Relaxed structures: YSc2In2N5

In YSc2In2N5, one N atom in 15 (site 1 of 5) was replaced by C or O. All runs used one cell of 30 atoms, in which the atoms and the lattice relaxed.

C substituting for N (site 1 of 5) in YSc2In2N5 (Imm2), 1 in 15, spin-polarized, relaxed in r2SCAN:
30
Lattice="3.318 -4.6789 0 6.6342 4.6776 0 -1.659 2.3394 8.1695" pbc="T T T"
N 3.342 -2.361 0.006
N 6.611 -2.319 0.006
C 6.635 2.338 0.01
Sc 1.724 -2.356 1.608
Sc 4.976 -2.34 1.581
Sc 4.911 2.355 1.608
N 1.689 0.008 1.659
N 4.946 -0.009 1.659
N 8.294 -0.001 1.685
N 3.324 -2.356 3.144
N 6.635 2.338 3.118
N 3.311 2.355 3.144
In 0.017 -0.019 3.234
In 6.618 0.018 3.234
In 3.317 0 3.251
Y 1.658 2.339 4.881
Y 8.303 2.317 4.896
Y 4.966 2.359 4.896
N 1.664 -0.008 5.025
N 4.971 0.007 5.025
N 4.976 4.678 5.082
N 3.3 2.325 6.54
N 6.635 2.338 6.521
N 0.017 2.353 6.54
Sc 0.06 -0.018 6.561
Sc 3.317 0 6.589
Sc 3.257 4.696 6.561
In 1.658 2.339 8.161
In 4.967 2.374 8.157
In 4.984 6.982 8.157

C substituting for N (site 1 of 5) in YSc2In2N5 (Imm2), 1 in 15, spin-polarized, relaxed in LDA:
30
Lattice="3.2644 -4.6028 0 6.529 4.603 0 -1.6322 2.3014 8.0824" pbc="T T T"
N 3.282 -2.325 0.01
N 6.511 -2.278 0.01
C 6.529 2.302 0.01
Sc 1.661 -2.312 1.576
Sc 4.897 -2.301 1.56
N 1.659 0.006 1.64
N 4.87 -0.006 1.64
Sc 4.868 2.312 1.576
N 8.161 0 1.659
N 3.273 -2.314 3.11
N 3.256 2.314 3.11
N 6.529 2.302 3.112
In 0.008 -0.01 3.218
In 3.264 0 3.231
In 6.521 0.01 3.218
Y 1.64 -2.308 4.828
Y 1.632 2.301 4.827
Y 4.889 2.308 4.828
N 1.641 -0.004 4.989
N 4.888 0.004 4.989
N 4.897 4.603 5.005
N 6.529 2.302 6.446
Sc 0.023 -0.013 6.497
Sc 3.264 0 6.518
N 0.013 2.315 6.466
N 3.252 2.288 6.466
Sc 3.242 4.616 6.497
In 1.632 2.301 8.069
In 4.893 2.337 8.063
In 4.9 6.869 8.063

O substituting for N (site 1 of 5) in YSc2In2N5 (Imm2), 1 in 15, relaxed in r2SCAN:
30
Lattice="3.2803 -4.693 0 6.5603 4.6928 0 -1.6402 2.3465 8.1709" pbc="T T T"
N 3.275 -2.331 0.006
N 3.286 2.331 0.006
O 6.56 2.346 0.005
Sc 1.671 -2.329 1.614
Sc 4.92 -2.347 1.582
N 1.622 -0.017 1.63
N 4.939 0.017 1.63
N 8.201 0 1.613
Sc 4.89 2.329 1.614
N 3.273 -2.337 3.137
N 3.288 2.337 3.137
N 6.56 2.346 3.131
In 6.565 0.008 3.248
In 6.556 4.684 3.248
In 3.28 0 3.252
Y 1.64 2.346 4.872
Y 8.198 2.338 4.889
Y 4.923 2.354 4.889
N 1.632 0.002 5.035
N 4.929 -0.002 5.035
N 4.92 4.693 5.033
Sc 0.034 0.017 6.561
Sc 3.28 0 6.586
N -0.009 2.32 6.582
N 6.56 2.346 6.597
N 3.289 2.372 6.582
Sc 3.246 4.676 6.561
In 1.638 -2.267 8.164
In 1.64 2.346 8.161
In 4.923 2.267 8.164

O substituting for N (site 1 of 5) in YSc2In2N5 (Imm2), 1 in 15, relaxed in LDA:
30
Lattice="3.237 -4.6286 0 6.4741 4.6287 0 -1.6185 2.3143 8.0503" pbc="T T T"
N 3.233 -2.297 0.007
N 3.241 2.297 0.007
O 6.474 2.314 0.005
Sc 1.644 -2.298 1.581
Sc 4.856 -2.314 1.554
N 1.599 -0.016 1.608
N 4.875 0.016 1.608
N 8.093 0 1.59
Sc 4.83 2.298 1.581
N 3.229 -2.305 3.086
N 3.245 2.305 3.086
N 6.474 2.314 3.081
In 3.237 0 3.213
In 6.478 0.006 3.211
In 6.47 4.623 3.211
Y 1.619 2.314 4.797
Y 4.858 2.321 4.812
Y 8.09 2.308 4.812
N 1.611 0.002 4.975
N 4.863 -0.002 4.975
N 4.856 4.629 4.974
Sc 0.029 0.016 6.467
Sc 3.237 0 6.486
N -0.008 2.289 6.477
N 3.245 2.34 6.477
N 6.474 2.314 6.493
Sc 3.208 4.613 6.467
In 1.617 -2.233 8.039
In 4.857 2.233 8.039
In 1.619 2.314 8.036
